Relaxed structures: ZrS

In ZrS, one Zr atom in 16 was replaced by Cr or Re. All runs used one cell of 32 atoms, in which the atoms and the lattice relaxed.

Cr substituting for Zr in ZrS (P4/nmm), 1 in 16, spin-polarized, relaxed in r2SCAN:
{"group": "I4mm", "cell": {"a": 10.189, "c": 11.071}, "sites": [["Cr", "2a", 0, 0, 0.9565], ["S", "2a", 0, 0, 0.238], ["S", "2a", 0, 0, 0.7336], ["S", "4b", 0, 0.5, 0.2212], ["S", "8c", 0.2495, 0.2495, 0.7284], ["S", "8d", 0, 0.2454, 0.0206], ["S", "8d", 0, 0.25, 0.5235], ["Zr", "2a", 0, 0, 0.4742], ["Zr", "4b", 0, 0.5, 0.4695], ["Zr", "8c", 0.2496, 0.2496, 0.4687], ["Zr", "8d", 0, 0.2534, 0.2808], ["Zr", "8d", 0, 0.2563, 0.7821]]}

Cr substituting for Zr in ZrS (P4/nmm), 1 in 16, spin-polarized, relaxed in PBEsol:
{"group": "I4mm", "cell": {"a": 10.089, "c": 10.812}, "sites": [["Cr", "2a", 0, 0, 0.9499], ["S", "2a", 0, 0, 0.2335], ["S", "2a", 0, 0, 0.7311], ["S", "4b", 0, 0.5, 0.2254], ["S", "8c", 0.2495, 0.2495, 0.7281], ["S", "8d", 0, 0.2415, 0.0217], ["S", "8d", 0, 0.2505, 0.5236], ["Zr", "2a", 0, 0, 0.4746], ["Zr", "4b", 0, 0.5, 0.4724], ["Zr", "8c", 0.25, 0.25, 0.9711], ["Zr", "8d", 0, 0.251, 0.2788], ["Zr", "8d", 0, 0.2522, 0.7805]]}

Cr substituting for Zr in ZrS (P4/nmm), 1 in 16, spin-polarized, relaxed in HSE06:
{"group": "I4mm", "cell": {"a": 10.135, "c": 11.02}, "sites": [["Cr", "2a", 0, 0, 0.9563], ["S", "2a", 0, 0, 0.2382], ["S", "2a", 0, 0, 0.7295], ["S", "4b", 0, 0.5, 0.2218], ["S", "8c", 0.2494, 0.2494, 0.7283], ["S", "8d", 0, 0.2471, 0.0211], ["S", "8d", 0, 0.2507, 0.5238], ["Zr", "2a", 0, 0, 0.4746], ["Zr", "4b", 0, 0.5, 0.4682], ["Zr", "8c", 0.2491, 0.2491, 0.4684], ["Zr", "8d", 0, 0.2538, 0.2812], ["Zr", "8d", 0, 0.2563, 0.7825]]}

Re substituting for Zr in ZrS (P4/nmm), 1 in 16, relaxed in r2SCAN:
32
Lattice="7.2264 -0.0959 5.7862 0.0205 7.1099 5.6349 -7.1099 -0.0205 5.6349" pbc="T T T"
S 0.004 1.77 2.053
S 1.816 -0.042 4.162
Zr -3.649 1.735 4.649
Zr 0.039 5.423 4.649
Zr 0.007 1.767 4.69
Zr 3.556 1.77 4.712
Re -5.862 0.506 6.106
Zr 5.579 -0.073 6.809
Zr 1.918 3.447 6.805
Zr -1.701 3.475 6.76
S -3.491 5.265 7.216
S -3.539 1.626 7.342
S 0.148 5.313 7.342
S 0.092 1.682 7.38
S 3.701 1.652 7.428
S 3.737 5.167 7.372
S 1.871 3.517 9.684
S -1.814 3.588 9.7
S -5.301 3.565 9.754
S -1.791 7.075 9.754
S 5.425 3.48 9.908
Zr 0.056 1.718 10.125
Zr 0.025 5.328 10.347
Zr 3.608 5.297 10.368
Zr -3.64 5.414 10.461
Zr -1.55 3.324 12.411
Zr 1.868 3.305 12.444
Zr -1.652 6.966 12.44
Zr 1.946 6.958 12.422
S 0.143 5.183 13.063
S 1.957 6.948 15.203
S -1.722 7.013 15.319

Re substituting for Zr in ZrS (P4/nmm), 1 in 16, relaxed in PBEsol:
32
Lattice="7.1361 -0.0729 5.5758 -0.0067 7.0699 5.4914 -7.0699 0.0067 5.4914" pbc="T T T"
S -0.011 1.769 1.952
S 1.786 -0.029 4.013
Zr -3.594 1.729 4.496
Zr 3.548 1.734 4.509
Zr 0.001 1.757 4.548
Zr 0.028 5.351 4.496
Re -5.775 0.469 6.007
Zr 5.464 -0.047 6.592
Zr -1.731 3.488 6.613
Zr 1.822 3.453 6.631
S -3.627 1.584 7.15
S -3.517 5.274 7.071
S 0.173 5.384 7.15
S 0.033 1.724 7.177
S 3.623 1.678 7.198
S 3.644 5.177 7.187
S 1.829 3.505 9.398
S -5.281 3.552 9.449
S -1.835 3.592 9.399
S -1.795 7.038 9.449
S 5.347 3.473 9.541
Zr 0 1.757 9.818
Zr 0.016 5.279 10
Zr 3.544 5.276 10.022
Zr -3.625 5.382 10.142
Zr -1.632 3.389 12.082
Zr 1.798 3.363 12.083
Zr -1.703 7.005 12.123
Zr 1.811 7.01 12.102
S 0.072 5.204 12.69
S 1.855 6.965 14.795
S -1.755 6.998 14.89

Re substituting for Zr in ZrS (P4/nmm), 1 in 16, relaxed in HSE06:
32
Lattice="7.1666 -0.0914 5.758 0.0106 7.0646 5.6245 -7.0646 -0.0106 5.6245" pbc="T T T"
S 0.003 1.757 2.059
S 1.801 -0.041 4.147
Zr -3.62 1.732 4.646
Zr 0.028 5.38 4.646
Zr 0.002 1.758 4.682
Zr 3.523 1.765 4.701
Re -5.816 0.501 6.107
Zr -1.708 3.468 6.736
Zr 5.533 -0.062 6.776
Zr 1.901 3.432 6.774
S -3.479 5.24 7.22
S -3.541 1.606 7.323
S 0.154 5.301 7.323
S 3.661 1.646 7.407
S 0.077 1.683 7.361
S 3.7 5.136 7.352
S 1.846 3.504 9.635
S -5.275 3.552 9.723
S -1.813 3.573 9.656
S -1.792 7.035 9.723
S 5.374 3.462 9.862
Zr 0.039 1.721 10.098
Zr 0.006 5.302 10.326
Zr 3.575 5.26 10.35
Zr -3.628 5.389 10.44
Zr -1.554 3.314 12.367
Zr 1.833 3.292 12.401
Zr -1.661 6.923 12.398
Zr 1.914 6.922 12.382
S 0.125 5.164 13.031
S 1.91 6.926 15.17
S -1.733 6.979 15.26
